Relaxed structures: Cs2PbCdBr6

In Cs2PbCdBr6, a fraction x of the Br atoms was replaced by Cl. Every composition used one cell of 10 atoms with 6 of these sites, and the atoms and the lattice relaxed.

Cs2PbCdBr5Cl (Pmmm), unstable to distortion according to a learned potential, relaxed in PBEsol (VASP):
{"group": "Pmmm", "cell": {"a": 5.659, "b": 5.713, "c": 11.205}, "sites": [["Br", "1b", 0.5, 0, 0], ["Br", "1d", 0.5, 0, 0.5], ["Br", "1e", 0, 0.5, 0], ["Br", "2t", 0.5, 0.5, 0.2653], ["Cd", "1h", 0.5, 0.5, 0.5], ["Cl", "1g", 0, 0.5, 0.5], ["Cs", "2q", 0, 0, 0.2745], ["Pb", "1f", 0.5, 0.5, 0]]}

Cs2PbCdBr3Cl3 (Pmmm), unstable to distortion according to a learned potential, relaxed in PBEsol (VASP):
{"group": "Pmmm", "cell": {"a": 5.562, "b": 5.743, "c": 10.723}, "sites": [["Br", "1b", 0.5, 0, 0], ["Br", "1d", 0.5, 0, 0.5], ["Br", "1g", 0, 0.5, 0.5], ["Cd", "1h", 0.5, 0.5, 0.5], ["Cl", "1e", 0, 0.5, 0], ["Cl", "2t", 0.5, 0.5, 0.2637], ["Cs", "2q", 0, 0, 0.2605], ["Pb", "1f", 0.5, 0.5, 0]]}

Cs2PbCdBrCl5 (Pmmm), unstable to distortion according to a learned potential, relaxed in PBEsol (VASP):
{"group": "Pmmm", "cell": {"a": 5.478, "b": 5.554, "c": 10.727}, "sites": [["Br", "1d", 0.5, 0, 0.5], ["Cd", "1h", 0.5, 0.5, 0.5], ["Cl", "1b", 0.5, 0, 0], ["Cl", "1e", 0, 0.5, 0], ["Cl", "1g", 0, 0.5, 0.5], ["Cl", "2t", 0.5, 0.5, 0.2638], ["Cs", "2q", 0, 0, 0.2604], ["Pb", "1f", 0.5, 0.5, 0]]}

Cs2PbCdCl6 (P4/mmm), unstable to distortion according to a learned potential, relaxed in r2SCAN (VASP):
{"group": "P4/mmm", "cell": {"a": 5.516, "c": 10.801}, "sites": [["Cd", "1d", 0.5, 0.5, 0.5], ["Cl", "2e", 0, 0.5, 0.5], ["Cl", "2f", 0, 0.5, 0], ["Cl", "2h", 0.5, 0.5, 0.2656], ["Cs", "2g", 0, 0, 0.2659], ["Pb", "1c", 0.5, 0.5, 0]]}
